Relaxed structures: CuMnAs

Biaxial strain was applied to CuMnAs in the (001) plane. Positive strain is tensile. Indices refer to the conventional cell of the ordered crystal (P4/nmm). The atoms and the rest of the lattice relaxed, so that the only stress is the imposed one.

CuMnAs (P4/nmm), spin-polarized, relaxed in PBE (VASP):
{"group": "P4/nmm", "origin": 2, "cell": {"a": 3.684, "c": 6.417}, "sites": [["As", "2c", 0.25, 0.25, 0.7732], ["Cu", "2b", 0.25, 0.75, 0.5], ["Mn", "2c", 0.25, 0.25, 0.1504]]}

CuMnAs (P4/nmm), -3% biaxial strain in the (001) plane, spin-polarized, relaxed in PBE (VASP):
{"group": "P4/nmm", "origin": 2, "cell": {"a": 3.573, "c": 6.556}, "sites": [["As", "2c", 0.25, 0.25, 0.7772], ["Cu", "2b", 0.25, 0.75, 0.5], ["Mn", "2c", 0.25, 0.25, 0.1458]]}

CuMnAs (P4/nmm), -1.5% biaxial strain in the (001) plane, spin-polarized, relaxed in PBE (VASP):
{"group": "P4/nmm", "origin": 2, "cell": {"a": 3.628, "c": 6.489}, "sites": [["As", "2c", 0.25, 0.25, 0.7755], ["Cu", "2b", 0.25, 0.75, 0.5], ["Mn", "2c", 0.25, 0.25, 0.1485]]}

CuMnAs (P4/nmm), +1.5% biaxial strain in the (001) plane, spin-polarized, relaxed in PBE (VASP):
{"group": "P4/nmm", "origin": 2, "cell": {"a": 3.739, "c": 6.35}, "sites": [["As", "2c", 0.25, 0.25, 0.771], ["Cu", "2b", 0.25, 0.75, 0.5], ["Mn", "2c", 0.25, 0.25, 0.1532]]}

CuMnAs (P4/nmm), +3% biaxial strain in the (001) plane, spin-polarized, relaxed in PBE (VASP):
{"group": "P4/nmm", "origin": 2, "cell": {"a": 3.794, "c": 6.285}, "sites": [["As", "2c", 0.25, 0.25, 0.7689], ["Cu", "2b", 0.25, 0.75, 0.5], ["Mn", "2c", 0.25, 0.25, 0.1559]]}

CuMnAs (P4/nmm), +3% biaxial strain in the (001) plane, other dimensions held, spin-polarized, relaxed in PBE (VASP):
{"group": "P4/nmm", "origin": 2, "cell": {"a": 3.794, "c": 6.417}, "sites": [["As", "2c", 0.25, 0.25, 0.769], ["Cu", "2b", 0.25, 0.75, 0.5], ["Mn", "2c", 0.25, 0.25, 0.1535]]}
